Relaxed structures from a DFT study of interstitial Cu in ZrSiO4 (I41/amd)

They can include metastable forms and reference structures, such as a clean host or a free molecule. Learned potentials proposed many of the starting structures, and made any amorphous part.

A periodic cell (CuO64Si16Zr16, charge +1), relaxed in HSE06:
97
Lattice="6.6226 -6.6226 5.988 6.6226 6.6226 5.988 -6.6226 -6.6226 5.988" pbc="T T T"
Cu 1.587 0.064 2.23
O -1.208 -1.671 2.647
O 1.226 -1.791 2.704
Si -0.032 -1.694 3.759
Zr 3.371 1.702 3.782
O 3.322 -0.442 4.138
O 3.362 -2.882 4.168
O -0.036 -2.883 4.845
O 0.008 -0.434 4.78
Zr 0.004 -4.973 5.234
Si 3.318 -1.65 5.234
O -2.085 -4.933 5.631
O 2.097 1.649 5.636
O -4.535 -4.976 5.696
O 2.093 -4.969 5.657
O 4.522 -4.977 5.654
O 4.526 1.662 5.664
O 2.091 -1.66 6.297
O 4.528 -1.631 6.314
Si 3.307 -4.967 6.735
Si -3.274 -4.936 6.716
Zr 0.001 -1.656 6.744
Zr 6.619 -1.623 6.728
Si 3.298 1.653 6.735
Zr 6.573 4.905 6.694
O 6.556 -3.698 7.122
O 6.61 2.862 7.141
O -0.013 -6.182 7.157
O 6.512 -6.132 7.185
O 0 -3.75 7.163
O 6.625 0.448 7.152
O -3.176 -6.192 7.775
O 3.31 -6.181 7.815
O -3.298 -3.759 7.828
O 3.305 -3.748 7.806
O 3.3 0.441 7.812
O 3.3 2.872 7.806
Zr -3.196 -8.396 8.23
Zr 3.308 -8.278 8.236
Si -0.002 -4.966 8.231
Si 6.501 -4.845 8.232
Zr 3.31 -1.656 8.232
Si 6.621 1.656 8.234
O -1.176 -8.291 8.644
O 1.237 -8.266 8.647
O 7.836 -1.655 8.649
O 5.401 -1.65 8.658
O -1.218 -1.646 8.657
O 1.214 -1.647 8.651
O -1.21 -4.957 9.322
O 1.209 -4.97 9.311
O 5.353 -4.899 9.342
O 7.788 -4.863 9.278
O 5.403 1.654 9.299
O 7.839 1.669 9.306
Si 0.034 -8.275 9.728
Zr 3.279 -4.964 9.739
Si 6.621 -1.652 9.728
Si 0 -1.644 9.727
Zr 9.93 1.633 9.739
Zr 3.312 1.653 9.72
O 3.311 -9.497 10.147
O 3.317 -7.064 10.15
O 3.286 -2.872 10.15
O 9.936 -2.866 10.153
O 3.314 -0.438 10.167
O 9.928 -0.441 10.15
O 0.017 -9.489 10.795
O 0.006 -7.056 10.798
O -0.009 -2.872 10.799
O 6.632 -2.869 10.807
O 0.004 -0.444 10.827
O 6.624 -0.438 10.807
Zr -0.014 -11.57 11.201
Si 3.314 -8.281 11.226
Zr 0.005 -4.973 11.224
Si 3.304 -1.663 11.232
Si 9.925 -1.65 11.226
Zr 6.599 -4.955 11.251
O 2.087 -4.974 11.654
O 4.521 -4.986 11.658
O 2.095 -8.286 12.3
O 4.529 -8.279 12.304
O 2.094 -1.667 12.324
O 4.537 -1.706 12.296
O 8.717 -1.651 12.302
O 11.142 -1.661 12.297
Si 3.306 -5.001 12.723
Zr 6.642 -1.654 12.71
O 6.625 -6.181 13.136
O 6.629 -3.753 13.145
O 3.297 -6.205 13.804
O 3.324 -3.792 13.808
Zr 3.309 -8.273 14.215
Si 6.626 -4.971 14.22
O 5.408 -4.973 15.295
O 7.836 -4.97 15.304

A periodic cell (CuO64Si16Zr16, net moment 1 μB), relaxed in HSE06:
97
Lattice="6.6226 -6.6226 5.988 6.6226 6.6226 5.988 -6.6226 -6.6226 5.988" pbc="T T T"
O 1.235 -1.687 2.689
O -1.237 -1.828 2.759
Zr 3.36 1.644 3.749
Si 0.033 -1.706 3.768
O 3.329 -2.891 4.163
O 3.314 -0.45 4.163
O 0.009 -0.445 4.795
O 0.055 -2.897 4.861
Zr 0.014 -4.985 5.24
Si 3.32 -1.67 5.233
O -4.491 -4.974 5.64
O 2.102 -4.939 5.631
O -2.073 -4.982 5.66
O 4.549 -4.983 5.69
O 2.107 1.63 5.679
O 4.539 1.629 5.658
O 2.107 -1.666 6.315
O 4.537 -1.67 6.307
Si -3.289 -4.975 6.734
Si 3.291 -4.936 6.714
Zr 0.013 -1.668 6.741
Zr 6.636 -1.629 6.718
Si 3.328 1.609 6.735
Zr 6.683 4.896 6.709
O 6.691 -3.668 7.141
O 6.631 2.794 7.132
O 0.03 -6.189 7.157
O 6.844 -6.061 7.173
O 0.017 -3.758 7.172
O 6.628 0.405 7.165
O -3.287 -6.179 7.822
O 3.191 -6.187 7.774
O -3.293 -3.752 7.794
O 3.316 -3.757 7.819
O 3.34 0.402 7.811
O 3.308 2.807 7.831
Cu 5.085 -6.61 7.958
Zr 3.232 -8.403 8.225
Zr -3.31 -8.286 8.221
Si 0.02 -4.976 8.236
Si 6.761 -4.829 8.242
Zr 3.329 -1.666 8.228
Si 6.633 1.624 8.235
O 1.194 -8.297 8.647
O -1.209 -1.652 8.639
O -1.226 -8.276 8.651
O 5.416 -1.662 8.653
O 7.855 -1.654 8.658
O 1.228 -1.649 8.651
O -1.195 -4.984 9.307
O 1.233 -4.972 9.318
O 5.471 -4.913 9.269
O 5.423 1.639 9.32
O 7.854 1.634 9.302
O 7.907 -4.878 9.36
Si -0.018 -8.282 9.727
Si 0.004 -1.653 9.722
Si 6.634 -1.662 9.727
Zr 3.33 1.628 9.738
Zr 9.947 1.641 9.72
Zr 3.289 -4.951 9.752
O 3.329 -7.075 10.121
O 9.934 -2.888 10.125
O 3.344 -0.452 10.142
O 3.265 -9.52 10.159
O 3.332 -2.88 10.154
O 9.934 -0.455 10.169
O 0.001 -9.501 10.79
O 0.006 -7.061 10.795
O 0.008 -2.899 10.756
O 6.618 -2.883 10.8
O -0.005 -0.436 10.796
O 6.637 -0.446 10.803
Zr 0.04 -11.586 11.214
Si 3.322 -8.281 11.214
Zr 0.012 -4.965 11.236
Zr 6.651 -4.969 11.243
Si 3.354 -1.658 11.227
Si 9.914 -1.694 11.225
O 2.119 -4.981 11.645
O 4.542 -4.981 11.628
O 2.113 -8.256 12.297
O 4.546 -8.295 12.28
O 11.082 -1.769 12.326
O 4.576 -1.661 12.289
O 8.677 -1.717 12.284
O 2.179 -1.638 12.316
Si 3.338 -4.98 12.722
Zr 6.619 -1.665 12.718
O 6.63 -6.193 13.14
O 6.627 -3.767 13.145
O 3.339 -6.192 13.799
O 3.339 -3.765 13.795
Zr 3.318 -8.288 14.216
Si 6.631 -4.983 14.222
O 5.42 -4.977 15.302
O 7.852 -4.986 15.293

A periodic cell (CuO64Si16Zr16, charge -1), relaxed in HSE06:
97
Lattice="6.6226 -6.6226 5.988 6.6226 6.6226 5.988 -6.6226 -6.6226 5.988" pbc="T T T"
O -1.214 -1.676 2.716
O 1.219 -1.678 2.691
Si 0 -1.668 3.775
Zr 3.311 1.597 3.768
O 3.299 -2.908 4.22
O 3.298 -0.464 4.215
O -0.001 -2.885 4.856
O 0.014 -0.458 4.856
Zr -0.157 -4.956 5.276
Si 3.308 -1.679 5.286
O -4.594 -4.99 5.714
O 2.07 -5.035 5.715
O 4.503 -4.982 5.687
O -2.194 -4.937 5.67
O 2.102 1.636 5.674
O 4.538 1.633 5.697
O 2.084 -1.692 6.347
O 4.526 -1.676 6.345
Zr 6.764 4.956 6.732
Si -3.377 -4.998 6.775
Si 3.308 -4.997 6.784
Zr -0.013 -1.678 6.774
Zr 6.624 -1.68 6.824
Si 3.311 1.638 6.756
O -0.095 -6.214 7.162
O 6.609 -6.215 7.187
O -0.053 -3.789 7.182
O 6.581 -3.793 7.187
O 6.649 0.448 7.192
O 6.64 2.869 7.187
O -3.275 -6.22 7.835
O 3.334 -6.215 7.846
O 3.294 -3.778 7.848
O 3.287 0.418 7.815
O 3.314 2.838 7.848
O -3.353 -3.793 7.852
Zr -3.314 -8.347 8.275
Zr 3.331 -8.307 8.285
Si -0.019 -5.01 8.256
Si 6.611 -5 8.267
Zr 3.308 -1.665 8.281
Si 6.628 1.658 8.269
O 1.188 -1.722 8.644
O 5.418 -1.629 8.623
O 1.225 -8.281 8.684
O -1.239 -1.687 8.7
O 7.792 -1.726 8.679
O -1.221 -8.27 8.765
O 1.22 -5.004 9.308
O 7.84 -5.017 9.325
O 5.389 1.622 9.332
O -1.213 -4.997 9.356
O 5.402 -5.006 9.353
O 7.828 1.702 9.358
Si 0.004 -1.682 9.748
Zr 3.254 1.603 9.738
Si 0.031 -8.287 9.784
Zr 3.319 -4.946 9.782
Zr 9.933 1.659 9.752
Si 6.502 -1.531 9.894
O 3.099 -0.437 10.11
O 3.29 -9.511 10.177
O 3.319 -7.066 10.2
O 10 -2.943 10.176
O 3.451 -2.846 10.171
O 9.979 -0.509 10.224
O 0.013 -9.518 10.848
O 0.06 -2.895 10.829
O 6.627 -2.925 10.825
O 0.006 -0.454 10.812
O 0.042 -7.071 10.864
O 5.282 -0.862 10.986
Cu 8.043 -0.27 10.968
Si 3.629 -1.579 11.245
Zr -0.023 -11.6 11.262
Si 3.308 -8.298 11.257
Zr 0.007 -4.995 11.262
Zr 6.623 -4.962 11.257
Si 10.067 -1.778 11.285
O 2.103 -4.97 11.666
O 4.527 -5 11.72
O 2.097 -8.313 12.34
O 4.52 -8.322 12.337
O 11.269 -1.723 12.339
O 2.232 -1.564 12.291
O 8.831 -1.753 12.355
O 4.463 -2.138 12.612
Zr 6.495 -1.721 12.732
Si 3.293 -5.012 12.773
O 6.616 -6.221 13.189
O 6.661 -3.795 13.177
O 3.286 -6.243 13.841
O 3.197 -3.851 13.906
Zr 3.251 -8.336 14.246
Si 6.61 -4.999 14.249
O 5.382 -4.98 15.312
O 7.81 -4.975 15.334

A periodic cell (CuO64Si16Zr16, charge -2, net moment 1 μB), relaxed in HSE06:
97
Lattice="6.6226 -6.6226 5.988 6.6226 6.6226 5.988 -6.6226 -6.6226 5.988" pbc="T T T"
O 1.247 -1.629 2.687
Si -0.15 -1.76 3.618
Zr 3.362 1.662 3.757
O 3.33 -2.868 4.151
O 3.339 -0.432 4.184
O 0.089 -0.473 4.843
O -0.047 -2.844 4.888
Zr -0.007 -4.956 5.217
Si 3.323 -1.662 5.24
O 2.1 -4.966 5.635
O 4.54 -4.938 5.646
O -2.083 -4.99 5.686
O -4.503 -4.949 5.653
O 2.122 1.633 5.656
O 4.555 1.691 5.67
O 2.117 -1.693 6.319
O 4.542 -1.664 6.314
Si -3.303 -4.963 6.744
Si 3.316 -4.965 6.707
Zr 0.006 -1.641 6.68
Si 3.332 1.601 6.73
Zr 6.611 -1.502 6.775
Zr 6.653 4.883 6.781
O 7.073 2.831 6.868
O 0.007 -6.187 7.14
O 6.727 -6.058 7.112
O 6.696 -3.625 7.136
O -0.008 -3.747 7.155
O 6.534 0.589 7.202
O 3.325 -6.22 7.738
O -3.31 -6.174 7.821
O 3.31 -3.758 7.782
O -3.286 -3.736 7.803
O 3.318 0.38 7.788
O 3.276 2.789 7.829
Zr 3.261 -8.405 8.245
Zr -3.343 -8.268 8.232
Si -0.009 -4.97 8.213
Si 6.764 -4.833 8.189
Zr 3.304 -1.69 8.245
Si 6.536 1.996 8.236
O 5.826 3.651 8.512
O 1.179 -8.292 8.623
O -1.224 -1.597 8.617
O 1.217 -1.636 8.643
O -1.234 -8.248 8.653
Cu 5.149 -6.818 8.711
O 5.414 -1.631 8.67
O 7.85 -1.59 8.676
O -1.234 -4.983 9.273
O 1.185 -4.993 9.288
O 5.531 -4.872 9.258
O 7.936 -4.898 9.298
O 7.799 1.815 9.311
O 5.393 1.462 9.37
Si -0.018 -8.268 9.727
Zr 3.305 -4.993 9.722
Si -0.014 -1.617 9.706
Si 6.632 -1.641 9.743
Zr 3.348 1.608 9.741
Zr 9.898 1.671 9.709
O 3.051 -7.157 10.136
O 9.964 -2.857 10.142
O 3.344 -2.844 10.15
O 3.335 -9.546 10.17
O 3.295 -0.436 10.155
O 9.956 -0.426 10.189
O -0.051 -2.866 10.718
O -0.001 -9.486 10.777
O -0.008 -7.058 10.818
O 6.639 -2.874 10.799
O 6.663 -0.452 10.84
O -0.017 -0.416 10.795
Zr 0.017 -11.562 11.206
Si 3.252 -8.305 11.229
Zr 0.076 -4.952 11.198
Zr 6.666 -5.015 11.223
Si 3.324 -1.651 11.226
Si 9.964 -1.663 11.245
O 2.178 -5.076 11.598
O 4.598 -5.019 11.669
O 2.071 -8.314 12.346
O 4.489 -8.234 12.282
O 8.731 -1.705 12.302
O 11.162 -1.723 12.345
O 2.118 -1.611 12.302
O 4.542 -1.642 12.296
Si 3.348 -4.988 12.706
Zr 6.622 -1.659 12.714
O 6.656 -6.176 13.147
O 6.642 -3.75 13.138
O 3.294 -6.174 13.822
O 3.337 -3.749 13.761
Zr 3.321 -8.271 14.222
Si 6.628 -4.96 14.219
O 5.393 -4.952 15.27
O 7.837 -4.972 15.3

A periodic cell (CuO64Si16Zr16, charge -3), relaxed in HSE06:
97
Lattice="6.6226 -6.6226 5.988 6.6226 6.6226 5.988 -6.6226 -6.6226 5.988" pbc="T T T"
O -1.347 -1.73 2.737
Cu 1.472 -0.206 2.978
Si 0.098 -1.763 3.602
Zr 3.316 1.518 3.713
O 3.29 -2.891 4.198
O 3.934 -0.52 4.232
O 0.052 -2.834 4.894
O -0.135 -0.458 4.85
Zr 0.02 -4.942 5.21
Si 3.426 -1.646 5.245
O -2.08 -4.913 5.606
O 4.502 -4.917 5.638
O 4.45 1.601 5.601
O 2.09 -4.979 5.688
O -4.521 -4.943 5.658
O 2.037 1.575 5.663
O 2.163 -1.538 6.271
O 4.567 -1.732 6.411
Si -3.278 -4.946 6.701
Si 3.314 -4.944 6.742
Zr 0.01 -1.628 6.674
Si 3.282 1.649 6.709
Zr 6.649 -1.497 6.78
O 6.197 2.853 6.865
Zr 6.604 4.946 6.889
O 0.001 -6.169 7.132
O 6.476 -6.034 7.066
O 6.576 -3.622 7.145
O 0.024 -3.734 7.159
O 6.717 0.594 7.207
O -3.175 -6.192 7.714
O 3.332 -6.155 7.818
O -3.292 -3.747 7.785
O 3.284 -3.722 7.81
O 3.356 0.465 7.827
O 3.265 2.881 7.768
Zr 3.321 -8.256 8.219
Si 0.017 -4.961 8.214
Si 6.506 -4.852 8.18
Zr 3.316 -1.629 8.237
Si 6.718 2.009 8.227
Zr -3.231 -8.326 8.301
O 7.414 3.652 8.53
O -1.133 -8.305 8.599
O -1.202 -1.625 8.634
O 1.237 -1.576 8.597
O 1.245 -8.232 8.654
O 5.407 -1.578 8.695
O 7.845 -1.62 8.673
O 7.752 -4.861 9.235
O -1.184 -4.984 9.284
O 1.252 -4.991 9.261
O 5.334 -4.89 9.298
O 5.454 1.825 9.303
O 7.861 1.469 9.369
Si 0.031 -8.243 9.734
Zr 3.271 -4.945 9.75
Si 0.031 -1.615 9.702
Si 6.631 -1.632 9.749
Zr 9.901 1.632 9.735
Zr 3.356 1.693 9.704
O 9.909 -2.871 10.143
O 9.962 -0.44 10.148
O 3.253 -9.485 10.153
O 3.287 -7.034 10.184
O 3.274 -2.834 10.152
O 3.293 -0.406 10.183
O 0.089 -2.895 10.655
O 0.006 -9.465 10.786
O 0.067 -7.042 10.835
O 6.625 -2.874 10.792
O 0.025 -0.4 10.77
O 6.602 -0.437 10.837
Zr -0.006 -11.554 11.205
Si 3.303 -8.272 11.23
Zr 6.585 -5.009 11.222
Zr -0.068 -4.923 11.201
Si 9.934 -1.665 11.217
Si 3.278 -1.633 11.259
O 4.51 -4.954 11.652
O 2.084 -4.914 11.66
O 2.096 -8.277 12.318
O 4.515 -8.314 12.303
O 4.543 -1.679 12.266
O 8.701 -1.64 12.275
O 11.126 -1.603 12.305
O 2.085 -1.659 12.362
Si 3.299 -4.992 12.731
Zr 6.623 -1.649 12.71
O 6.593 -6.164 13.148
O 6.631 -3.748 13.125
O 3.325 -6.229 13.774
O 3.336 -3.814 13.836
Zr 3.335 -8.313 14.235
Si 6.628 -4.948 14.217
O 5.416 -4.946 15.294
O 7.861 -4.94 15.269

A periodic cell (CuO64Si16Zr16, net moment 1 μB), relaxed in HSE06:
97
Lattice="6.6226 -6.6226 5.988 6.6226 6.6226 5.988 -6.6226 -6.6226 5.988" pbc="T T T"
Cu 1.533 0.019 2.115
O -1.217 -1.675 2.686
O 1.259 -1.829 2.773
Si -0.022 -1.698 3.771
Zr 3.353 1.689 3.771
O 3.317 -0.439 4.135
O 3.377 -2.886 4.171
O 0.007 -0.434 4.796
O -0.05 -2.885 4.866
Zr -0.002 -4.976 5.239
Si 3.317 -1.648 5.225
O 4.501 -4.961 5.639
O -2.094 -4.935 5.636
O 2.092 1.651 5.636
O -4.542 -4.968 5.69
O 2.083 -4.969 5.663
O 4.518 1.654 5.657
O 2.091 -1.663 6.289
O 4.524 -1.622 6.311
Si 3.301 -4.963 6.735
Si -3.288 -4.935 6.716
Zr 0.001 -1.656 6.749
Zr 6.623 -1.611 6.72
Si 3.296 1.655 6.732
Zr 6.584 4.923 6.709
O 6.563 -3.65 7.138
O 6.622 2.812 7.134
O -0.019 -6.178 7.158
O 6.423 -6.043 7.167
O -0.005 -3.748 7.172
O 6.629 0.42 7.167
O -3.198 -6.186 7.774
O 3.299 -6.167 7.824
O -3.302 -3.755 7.824
O 3.307 -3.74 7.796
O 3.297 0.441 7.808
O 3.295 2.87 7.805
Zr -3.216 -8.394 8.214
Zr 3.325 -8.274 8.216
Si -0.007 -4.965 8.237
Si 6.491 -4.813 8.235
Zr 3.317 -1.653 8.23
Si 6.623 1.64 8.236
O -1.178 -8.285 8.645
O 1.223 -1.64 8.637
O 1.242 -8.262 8.65
O 7.843 -1.652 8.652
O -1.216 -1.639 8.653
O 5.402 -1.642 8.662
O -1.221 -4.963 9.318
O 1.208 -4.974 9.308
O 7.784 -4.889 9.267
O 5.402 1.647 9.304
O 7.835 1.657 9.32
O 5.353 -4.863 9.361
Si 0.033 -8.27 9.726
Zr 3.276 -4.964 9.739
Si 0.011 -1.642 9.722
Si 6.626 -1.649 9.727
Zr 9.927 1.635 9.736
Zr 3.31 1.651 9.717
O 3.311 -9.502 10.15
O 3.317 -2.874 10.129
O 9.913 -0.441 10.143
O 3.325 -7.062 10.15
O 9.93 -2.868 10.154
O 3.323 -0.44 10.169
O 0.014 -9.488 10.79
O 0.008 -7.049 10.795
O 0.011 -2.889 10.754
O 6.643 -2.873 10.798
O 0.022 -0.426 10.796
O 6.624 -0.435 10.804
Zr -0.028 -11.579 11.21
Si 3.317 -8.282 11.221
Zr 6.601 -4.953 11.249
Zr 0.002 -4.949 11.242
Si 3.342 -1.677 11.227
Si 9.906 -1.647 11.227
O 2.096 -4.982 11.647
O 4.526 -4.986 11.665
O 2.1 -8.284 12.296
O 4.528 -8.279 12.306
O 2.178 -1.737 12.334
O 4.585 -1.705 12.28
O 8.683 -1.652 12.288
O 11.082 -1.622 12.316
Si 3.307 -5.004 12.724
Zr 6.645 -1.655 12.715
O 6.627 -6.181 13.138
O 6.629 -3.755 13.147
O 3.293 -6.212 13.798
O 3.335 -3.805 13.818
Zr 3.309 -8.274 14.221
Si 6.626 -4.972 14.223
O 5.405 -4.977 15.293
O 7.841 -4.964 15.299

A periodic cell (CuO64Si16Zr16, charge +3, net moment 2 μB), relaxed in DD-RSH-CAM:
97
Lattice="6.6226 -6.6226 5.988 6.6226 6.6226 5.988 -6.6226 -6.6226 5.988" pbc="T T T"
O -1.187 -1.689 2.642
O 1.25 -1.402 2.627
Si 0.008 -1.578 3.731
Zr 3.411 1.696 3.778
O 3.363 -0.45 4.147
O 3.336 -2.866 4.181
O 0.086 -2.818 4.761
O -0.019 -0.381 4.813
Zr 0.03 -4.941 5.213
Si 3.324 -1.635 5.254
O -2.112 -4.887 5.57
O 2.094 1.662 5.581
O 4.524 1.686 5.647
O 2.093 -4.962 5.669
O 4.491 -4.976 5.654
O -4.616 -5.149 6.062
O 2.108 -1.631 6.315
O 4.528 -1.637 6.327
Zr 6.431 4.827 6.646
Zr 0.006 -1.648 6.733
Si 3.285 1.672 6.691
Si 3.293 -4.953 6.754
Si -3.159 -4.881 6.751
Zr 6.62 -1.632 6.75
O -0.026 -6.159 7.139
O -0.002 -3.748 7.133
O 6.467 -3.738 7.117
O 6.631 0.452 7.139
O 6.669 2.861 7.146
O 6.446 -6.191 7.174
Cu -4.967 -6.454 7.484
O -3.134 -6.191 7.794
O 3.337 -6.159 7.829
O 3.313 -3.748 7.835
O 3.294 0.472 7.778
O 3.289 2.876 7.776
O -3.155 -3.738 7.851
Si 0.019 -4.953 8.214
Si 6.47 -4.88 8.217
Zr 3.306 -1.648 8.235
Si 6.649 1.644 8.218
Zr -3.119 -8.418 8.322
Zr 3.29 -8.25 8.252
O 1.24 -8.25 8.649
O 7.817 -1.676 8.643
O -1.216 -1.637 8.641
O -1.145 -8.299 8.67
O 5.396 -1.655 8.673
O 1.203 -1.631 8.652
O 7.928 -5.149 8.906
O -1.179 -4.976 9.314
O 1.218 -4.962 9.299
O 5.43 1.674 9.267
O 7.839 1.651 9.309
O 5.424 -4.887 9.398
Zr 3.375 1.675 9.611
Si 0.067 -8.276 9.747
Si 6.616 -1.659 9.732
Si -0.013 -1.635 9.714
Zr 3.282 -4.941 9.755
Zr 9.911 1.622 9.752
O 3.326 -7.068 10.149
O 9.891 -2.865 10.149
O 9.909 -0.446 10.146
O 3.272 -9.505 10.153
O 3.225 -2.818 10.207
O 3.331 -0.381 10.155
O 0.043 -9.487 10.808
O 0.025 -7.069 10.81
O -0.025 -2.866 10.787
O 6.662 -2.882 10.803
O -0.051 -0.45 10.821
O 6.608 -0.445 10.807
Zr -0.099 -11.549 11.19
Si 3.318 -8.282 11.224
Zr 0.023 -5 11.204
Si 9.868 -1.653 11.209
Si 3.303 -1.577 11.237
Zr 6.559 -4.948 11.345
O 2.095 -4.972 11.647
O 4.505 -4.949 11.689
O 2.118 -8.298 12.313
O 4.538 -8.277 12.284
O 4.499 -1.689 12.326
O 11.079 -1.677 12.286
O 8.695 -1.627 12.307
O 2.062 -1.402 12.341
Si 3.286 -4.979 12.738
Zr 6.645 -1.627 12.704
O 6.64 -6.151 13.179
O 6.645 -3.746 13.18
O 3.303 -6.171 13.817
O 3.265 -3.761 13.81
Zr 3.314 -8.255 14.206
Si 6.649 -4.951 14.265
O 5.41 -4.936 15.309
O 7.841 -4.96 15.375

A periodic cell (CuO64Si16Zr16, charge +2, net moment 1 μB), relaxed in DD-RSH-CAM:
97
Lattice="6.6226 -6.6226 5.988 6.6226 6.6226 5.988 -6.6226 -6.6226 5.988" pbc="T T T"
Cu 1.656 0.219 1.497
O 1.226 -1.532 2.639
O -1.203 -1.699 2.651
Si 0.004 -1.621 3.732
Zr 3.371 1.696 3.782
O 3.334 -0.45 4.132
O 3.336 -2.865 4.171
O 0.051 -2.838 4.793
O -0.021 -0.408 4.8
Zr 0.033 -4.946 5.217
Si 3.316 -1.634 5.243
O -2.062 -4.873 5.595
O 2.105 1.661 5.618
O 2.107 -4.965 5.66
O 4.508 -4.964 5.65
O 4.521 1.676 5.658
O -4.534 -5.034 5.848
O 2.103 -1.634 6.31
O 4.524 -1.631 6.314
Si 3.307 -4.955 6.746
Si -3.171 -4.857 6.723
Zr 0.003 -1.643 6.735
Zr 6.62 -1.629 6.739
Si 3.296 1.666 6.723
Zr 6.488 4.838 6.686
O -0.017 -6.163 7.147
O 6.524 -3.724 7.126
O 6.627 0.447 7.145
O 6.641 2.849 7.146
O 6.472 -6.152 7.195
O 0.003 -3.745 7.151
O -3.16 -6.151 7.773
O 3.329 -6.163 7.821
O -3.213 -3.724 7.841
O 3.309 -3.745 7.817
O 3.3 0.465 7.805
O 3.294 2.873 7.801
Si 0.005 -4.955 8.222
Si 6.483 -4.857 8.245
Zr 3.307 -1.644 8.234
Si 6.631 1.639 8.229
Zr -3.175 -8.408 8.28
Zr 3.293 -8.263 8.254
O 1.226 -8.255 8.647
O 7.826 -1.654 8.646
O -1.17 -8.296 8.661
O 5.405 -1.654 8.662
O -1.212 -1.632 8.656
O 1.208 -1.634 8.658
O 7.845 -5.034 9.12
O -1.197 -4.964 9.317
O 1.206 -4.965 9.307
O 5.416 1.662 9.28
O 7.838 1.653 9.303
O 5.375 -4.872 9.374
Si 0.041 -8.274 9.735
Si 6.621 -1.651 9.729
Si -0.004 -1.634 9.727
Zr 9.923 1.629 9.743
Zr 3.336 1.665 9.681
Zr 3.279 -4.946 9.753
O 3.317 -7.064 10.149
O 3.281 -9.494 10.158
O 9.909 -2.861 10.157
O 3.261 -2.838 10.176
O 3.334 -0.408 10.167
O 9.921 -0.442 10.155
O 0.025 -9.484 10.799
O 0.012 -7.064 10.801
O -0.025 -2.866 10.797
O 6.654 -2.871 10.797
O -0.023 -0.449 10.836
O 6.617 -0.442 10.806
Zr -0.058 -11.549 11.185
Si 3.313 -8.274 11.227
Zr 0.013 -4.994 11.21
Si 9.893 -1.651 11.221
Si 3.307 -1.621 11.235
Zr 6.596 -4.959 11.278
O 2.096 -4.97 11.654
O 4.518 -4.96 11.676
O 2.108 -8.276 12.309
O 4.529 -8.276 12.293
O 4.515 -1.698 12.316
O 11.104 -1.674 12.296
O 8.708 -1.632 12.309
O 2.086 -1.53 12.33
Si 3.304 -4.984 12.728
Zr 6.64 -1.641 12.704
O 6.635 -6.159 13.151
O 6.641 -3.749 13.155
O 3.307 -6.177 13.812
O 3.292 -3.773 13.81
Zr 3.316 -8.251 14.214
Si 6.638 -4.957 14.232
O 7.829 -4.961 15.337
O 5.414 -4.946 15.298

A periodic cell (CuO64Si16Zr16, charge +1), relaxed in DD-RSH-CAM:
97
Lattice="6.6226 -6.6226 5.988 6.6226 6.6226 5.988 -6.6226 -6.6226 5.988" pbc="T T T"
Cu 1.59 0.063 2.231
O -1.208 -1.678 2.649
O 1.212 -1.792 2.701
Si -0.032 -1.7 3.755
Zr 3.376 1.705 3.775
O 3.313 -0.448 4.136
O 3.359 -2.873 4.165
O -0.038 -2.879 4.844
O 0.004 -0.446 4.776
Zr 0.003 -4.971 5.238
Si 3.313 -1.647 5.231
O -2.089 -4.93 5.631
O 2.112 1.656 5.637
O -4.522 -4.973 5.7
O 2.1 -4.97 5.656
O 4.513 -4.975 5.653
O 4.519 1.664 5.661
O 2.097 -1.659 6.297
O 4.517 -1.629 6.31
Si 3.306 -4.965 6.735
Si -3.267 -4.935 6.72
Zr 0 -1.66 6.74
Zr 6.616 -1.628 6.728
Si 3.302 1.655 6.737
Zr 6.57 4.9 6.7
O 6.551 -3.701 7.127
O 6.61 2.852 7.138
O -0.01 -6.177 7.16
O 6.518 -6.119 7.186
O 0.001 -3.757 7.166
O 6.626 0.45 7.151
O -3.174 -6.178 7.776
O 3.308 -6.173 7.812
O -3.291 -3.759 7.826
O 3.304 -3.753 7.804
O 3.302 0.449 7.813
O 3.302 2.866 7.807
Zr -3.195 -8.396 8.233
Zr 3.305 -8.274 8.241
Si 0.002 -4.967 8.232
Si 6.502 -4.847 8.232
Zr 3.309 -1.655 8.231
Si 6.621 1.652 8.231
O -1.173 -8.299 8.645
O 1.228 -8.27 8.648
O 7.827 -1.653 8.651
O -1.212 -1.648 8.656
O 1.205 -1.648 8.651
O 5.407 -1.649 8.659
O -1.198 -4.956 9.325
O 1.203 -4.971 9.313
O 5.355 -4.895 9.337
O 7.775 -4.868 9.276
O 5.412 1.653 9.297
O 7.831 1.664 9.304
Si 0.031 -8.281 9.728
Zr 3.282 -4.962 9.735
Si 6.62 -1.652 9.728
Si -0.001 -1.648 9.726
Zr 9.93 1.634 9.745
Zr 3.314 1.655 9.723
O 3.308 -9.487 10.149
O 9.928 -0.448 10.15
O 3.313 -7.069 10.151
O 3.284 -2.863 10.153
O 9.939 -2.859 10.155
O 3.313 -0.442 10.165
O 0.015 -9.487 10.794
O 0.005 -7.068 10.796
O -0.011 -2.865 10.802
O 6.629 -2.859 10.81
O -0.002 -0.457 10.827
O 6.624 -0.446 10.807
Zr -0.011 -11.573 11.209
Si 3.311 -8.279 11.226
Zr 0.012 -4.982 11.225
Zr 6.605 -4.958 11.242
Si 3.302 -1.658 11.232
Si 9.925 -1.649 11.225
O 2.099 -4.973 11.655
O 4.518 -4.983 11.658
O 2.1 -8.281 12.3
O 4.519 -8.275 12.303
O 2.102 -1.658 12.327
O 4.527 -1.704 12.299
O 8.724 -1.651 12.301
O 11.135 -1.663 12.296
Si 3.312 -5 12.723
Zr 6.643 -1.653 12.708
O 6.626 -6.174 13.134
O 6.629 -3.763 13.143
O 3.301 -6.195 13.804
O 3.33 -3.796 13.807
Zr 3.306 -8.274 14.21
Si 6.628 -4.973 14.22
O 5.418 -4.975 15.297
O 7.828 -4.972 15.306
